Nb3Ni4C7 (Cmcm)

The starting structure is that of Nb3Co4B7 (Cmcm), with Co replaced by Ni, and B replaced by C.

VASP relaxed the atoms and the lattice in PBE, with PBE PAW potentials (C, Ni_pv, Nb_pv), a 520 eV cutoff, Gaussian smearing of 0.1 eV and 7×3×7 k-points along the computed cell's own vectors. The spins are collinear and spin–orbit coupling is left out, so no moment has an orbital part. An atom's moment is the part within a sphere round it, so the atoms' moments needn't add up to the cell's.

Computing times, on virtual CPUs of a shared Intel Xeon server
Method | k-points | Work | Runs | Total CPU time
PBE (VASP) | 7×3×7 | 1 cell of 28 atoms, relaxed | 7 | 8 h
A total includes any relaxation, mostly from another method's geometry, and further runs for band edges, spin states, other properties or references, whose cells and meshes can differ.

A machine-learned potential finds that the relaxed structure, once disturbed, distorts and gains about 140 meV per atom or more. The atoms moved far, or the cell changed much in shape, as it relaxed. So its bonds may not be those of the starting structure. The PBE formation energy is against the pure elements, each relaxed by the same method, and has no fitted corrections. In a test on known compounds, such values lay typically 0.05 eV per atom from measured enthalpies, and over 0.18 in one case of ten.

Net spin moment of the 28-atom cell: PBE gives 0.00 μB
Formation energy: PBE gives 0.484 eV/atom
Volume: PBE gives 9.57 Å³ per atom

In PBE the state given has no atom with a moment of 0.1 μB or more, and no gap or one of under 0.1 eV. Its spins started with sizes of 1.5 μB on Ni. The crystal was first relaxed from a start with parallel spins, and two other patterns of signs were then tried at that geometry. Both ended with much the same moments as the first. An order that wasn't tried may lie lower. The relaxation kept the symmetry of the atoms and their starting spins. Any distortions of under 0.02 Å were then averaged out.

As the formation energy is positive, the crystal is unstable against its elements in this method.

The crystal is orthorhombic (Cmcm). Its 28-atom cell in extended XYZ format, in Å:
28
Lattice="3.9154 0 0 0 0 8.0806 1.9577 -8.4728 0" pbc="T T T"
C 1.958 -7.914 2.02
C 3.915 -0.559 6.06
C 1.958 -6.684 5.277
C 3.915 -1.789 2.803
C 3.915 -1.789 1.237
C 1.958 -6.684 6.844
C 1.958 -3.492 5.351
C 3.915 -4.981 2.73
C 3.915 -4.981 1.31
C 1.958 -3.492 6.77
C 1.958 -8.167 4.795
C 3.915 -0.306 3.286
C 3.915 -0.306 0.755
C 1.958 -8.167 7.326
Ni 3.915 -8.461 2.02
Ni 1.958 -0.011 6.06
Ni 1.958 -6.028 2.02
Ni 3.915 -2.445 6.06
Ni 1.958 -5.005 4.211
Ni 3.915 -3.468 3.87
Ni 3.915 -3.468 0.171
Ni 1.958 -5.005 7.91
Nb 1.958 -3.196 2.02
Nb 3.915 -5.277 6.06
Nb 1.958 -1.679 4.216
Nb 3.915 -6.794 3.864
Nb 3.915 -6.794 0.176
Nb 1.958 -1.679 7.905

Spin moments in μB, in the same order of atoms:
PBE: 0.00 0.00 0.00 0.00 0.00 0.00 0.00 0.00 0.00 0.00 0.00 0.00 0.00 0.00 0.00 0.00 0.00 0.00 0.00 0.00 0.00 0.00 0.00 0.00 0.00 0.00 0.00 0.00